Relaxed structures: SbSeCl

Sheets with different numbers of (100) layers were taken from layered SbSeCl, stacked as in the bulk. Indices refer to the conventional cell of the ordered crystal (P21/m). On the hexagonal axes of the simpler crystal in which Cl and Se aren't told apart, (100) is of the type {0001}. Each sheet stands free in vacuum, and its atoms and in-plane lattice relaxed.

A sheet of SbSeCl (P21/m), 1 layer, relaxed in rVV10:
6
Lattice="6.985 0 0 0 4.0498 0 0 0 16.3887" pbc="T T F"
Cl 4.151 3.037 6.463
Se 0.561 1.012 6.562
Sb 5.332 1.012 8.207
Sb 1.654 3.037 8.182
Se 6.424 3.037 9.827
Cl 2.834 1.012 9.925

A sheet of SbSeCl (P21/m), 1 layer, relaxed in r2SCAN+D3(BJ) (doubtful: it relaxed to a cell whose proportions differ from the given one's by over 8%):
6
Lattice="6.305 0 0 0 3.9731 0 0 0 16.3887" pbc="T T F"
Cl 4.099 2.98 6.025
Se 0.733 0.993 6.755
Sb 4.686 0.993 7.869
Sb 1.619 2.98 8.52
Se 5.572 2.98 9.634
Cl 2.206 0.993 10.363

A sheet of SbSeCl (P21/m), 2 layers, relaxed in rVV10:
12
Lattice="7.0174 0 0 0 4.0607 0 0 0 22.4349" pbc="T T F"
Se 0.556 1.015 6.541
Cl 4.184 3.046 6.461
Sb 5.363 1.015 8.192
Sb 1.653 3.046 8.154
Se 6.462 3.046 9.813
Cl 2.851 1.015 9.882
Se 0.584 1.015 12.622
Cl 4.195 3.046 12.553
Sb 1.683 3.046 14.243
Sb 5.393 1.015 14.281
Se 6.489 3.046 15.894
Cl 2.861 1.015 15.974

A sheet of SbSeCl (P21/m), 3 layers, relaxed in rVV10:
18
Lattice="7.0259 0 0 0 4.0659 0 0 0 28.4811" pbc="T T F"
Se 0.567 1.016 6.539
Cl 4.204 3.049 6.461
Sb 5.381 1.016 8.187
Sb 1.664 3.049 8.151
Se 6.482 3.049 9.807
Cl 2.862 1.016 9.876
Cl 4.211 3.049 12.537
Se 0.583 1.016 12.603
Sb 1.681 3.049 14.22
Sb 5.401 1.016 14.261
Cl 2.871 1.016 15.944
Se 6.499 3.049 15.879
Cl 4.22 3.049 18.605
Se 0.6 1.016 18.674
Sb 5.418 1.016 20.33
Sb 1.701 3.049 20.294
Se 6.515 3.049 21.942
Cl 2.878 1.016 22.021
